Relaxed structures: Ta2NbC3

Films of Ta2NbC3 with (100) faces were cut to different thicknesses. Each has the bulk's composition, and bare surfaces. The in-plane lattice was held at the bulk's, and all atoms relaxed.

Ta2NbC3 (C2/m), relaxed in PBEsol (VASP):
{"group": "C2/m", "cell": {"a": 13.713, "b": 3.142, "c": 6.286, "beta": 103.27}, "sites": [["C", "4i", 0.0006, 0, 0.2505], ["C", "4i", 0.1652, 0.5, 0.0848], ["C", "4i", 0.1659, 0.5, 0.5809], ["Nb", "4i", 0.1684, 0, 0.8358], ["Ta", "2b", 0, 0.5, 0], ["Ta", "2d", 0, 0.5, 0.5], ["Ta", "4i", 0.1684, 0, 0.3328]]}

The (100) surface of Ta2NbC3 (C2/m), 6.7 Å film, relaxed in PBEsol (VASP):
12
Lattice="3.1416 0 0 0 6.2862 0 0 0 17.4958" pbc="T T F"
C 0 1.584 6.449
C 0 4.707 6.449
Nb 1.571 0.002 6.675
Ta 1.571 3.145 6.67
Ta 0 1.574 8.748
C 1.571 3.145 8.737
Ta 0 4.717 8.748
C 1.571 0.002 8.759
Ta 1.571 0.002 10.826
Nb 1.571 3.145 10.82
C 0 1.564 11.047
C 0 4.727 11.047

The (100) surface of Ta2NbC3 (C2/m), 13.3 Å film, relaxed in PBEsol (VASP):
24
Lattice="3.1416 0 0 0 6.2862 0 0 0 24.1698" pbc="T T F"
C 0 1.586 6.478
C 0 4.707 6.478
Nb 1.571 0.002 6.666
Ta 1.571 3.147 6.658
C 1.571 0.003 8.742
C 1.571 3.146 8.718
Ta 0 1.567 8.786
Ta 0 4.726 8.789
Nb 1.571 3.141 10.943
Ta 1.571 0.009 10.954
C 0 1.564 10.995
C 0 4.729 10.998
Nb 0 1.58 13.226
C 1.571 3.158 13.175
Ta 0 4.712 13.216
C 1.571 6.278 13.171
Ta 1.571 3.154 15.384
C 0 4.718 15.428
Ta 1.571 6.282 15.381
C 0 1.575 15.452
Ta 0 1.574 17.512
Nb 0 4.719 17.504
C 1.571 0.015 17.692
C 1.571 3.135 17.692

The (100) surface of Ta2NbC3 (C2/m), 20.0 Å film, relaxed in PBEsol (VASP):
36
Lattice="3.1416 0 0 0 6.2862 0 0 0 30.8438" pbc="T T F"
C 0 1.586 6.482
C 0 4.705 6.481
Nb 1.571 0.001 6.668
Ta 1.571 3.146 6.661
C 1.571 0.003 8.749
C 1.571 3.146 8.723
Ta 0 1.561 8.789
Ta 0 4.73 8.791
Ta 1.571 0.009 10.961
C 0 1.563 10.99
Nb 1.571 3.138 10.957
C 0 4.728 10.995
Nb 0 1.582 13.229
C 1.571 3.16 13.19
Ta 0 4.712 13.219
C 1.571 6.278 13.184
Ta 1.571 0.004 15.422
C 0 1.574 15.433
Ta 1.571 3.147 15.422
C 0 4.72 15.411
Ta 0 1.582 17.625
Nb 0 4.713 17.614
C 1.571 0.017 17.66
C 1.571 3.135 17.654
C 0 1.566 19.849
Nb 1.571 3.156 19.887
C 0 4.732 19.853
Ta 1.571 6.285 19.883
C 1.571 0.006 22.095
Ta 0 1.565 22.053
C 1.571 3.149 22.121
Ta 0 4.734 22.055
Nb 1.571 0.008 24.175
Ta 1.571 3.148 24.183
C 0 1.59 24.363
C 0 4.709 24.362
